Relaxed structures: Cr3AlB4

A uniaxial stress strained Cr3AlB4 along [010]. Positive strain is tensile. The atoms and the rest of the lattice relaxed, so that the only stress is the imposed one.

Cr3AlB4 (Pmmm), -1.5% uniaxial strain along [010], relaxed in PBEsol (VASP):
{"group": "Pmmm", "cell": {"a": 2.875, "b": 2.912, "c": 8.068}, "sites": [["Al", "1h", 0.5, 0.5, 0.5], ["B", "2r", 0, 0.5, 0.1073], ["B", "2t", 0.5, 0.5, 0.2239], ["Cr", "1b", 0.5, 0, 0], ["Cr", "2q", 0, 0, 0.2969]]}

Cr3AlB4 (Pmmm), +1.5% uniaxial strain along [010], relaxed in PBEsol (VASP):
{"group": "Pmmm", "cell": {"a": 2.893, "b": 2.962, "c": 8.013}, "sites": [["Al", "1h", 0.5, 0.5, 0.5], ["B", "2s", 0.5, 0, 0.1081], ["B", "2t", 0.5, 0.5, 0.2227], ["Cr", "1e", 0, 0.5, 0], ["Cr", "2q", 0, 0, 0.2975]]}

Cr3AlB4 (Pmmm), +3% uniaxial strain along [010], relaxed in PBEsol (VASP):
{"group": "Pmmm", "cell": {"a": 2.884, "b": 3.006, "c": 7.988}, "sites": [["Al", "1h", 0.5, 0.5, 0.5], ["B", "2s", 0.5, 0, 0.1083], ["B", "2t", 0.5, 0.5, 0.2222], ["Cr", "1e", 0, 0.5, 0], ["Cr", "2q", 0, 0, 0.2978]]}

Cr3AlB4 (Pmmm), +3% uniaxial strain along [010], other dimensions held, relaxed in PBEsol (VASP):
{"group": "Pmmm", "cell": {"a": 2.902, "b": 3.006, "c": 8.039}, "sites": [["Al", "1h", 0.5, 0.5, 0.5], ["B", "2s", 0.5, 0, 0.1081], ["B", "2t", 0.5, 0.5, 0.2219], ["Cr", "1e", 0, 0.5, 0], ["Cr", "2q", 0, 0, 0.2968]]}
